Relaxed structures: Zr8Co3Cu

In Zr8Co3Cu, every Zr atom was replaced by Ti, Nb or Hf. Each began in the structure of Zr8Co3Cu, and the atoms and the lattice relaxed within its symmetry.

Ti8Co3Cu (C222), relaxed in PBEsol (GPAW):
{"group": "C222", "cell": {"a": 4.955, "b": 8.645, "c": 8.092}, "sites": [["Co", "2a", 0, 0, 0], ["Co", "2b", 0, 0.5, 0], ["Co", "2c", 0, 0.5, 0.5], ["Cu", "2d", 0, 0, 0.5], ["Ti", "4k", 0.25, 0.25, 0.5809], ["Ti", "4k", 0.25, 0.25, 0.9202], ["Ti", "8l", 0.2454, 0.4084, 0.2415]]}

Nb8Co3Cu (C222), relaxed in PBEsol (GPAW):
{"group": "C222", "cell": {"a": 4.892, "b": 8.648, "c": 8.627}, "sites": [["Co", "2a", 0, 0, 0], ["Co", "2b", 0, 0.5, 0], ["Co", "2c", 0, 0.5, 0.5], ["Cu", "2d", 0, 0, 0.5], ["Nb", "4k", 0.25, 0.25, 0.5925], ["Nb", "4k", 0.25, 0.25, 0.9093], ["Nb", "8l", 0.2479, 0.4088, 0.2463]]}

Hf8Co3Cu (C222), relaxed in PBEsol (GPAW):
{"group": "C222", "cell": {"a": 5.336, "b": 8.91, "c": 8.838}, "sites": [["Co", "2a", 0, 0, 0], ["Co", "2b", 0, 0.5, 0], ["Co", "2c", 0, 0.5, 0.5], ["Cu", "2d", 0, 0, 0.5], ["Hf", "4k", 0.25, 0.25, 0.5806], ["Hf", "4k", 0.25, 0.25, 0.9211], ["Hf", "8l", 0.2475, 0.4186, 0.2432]]}
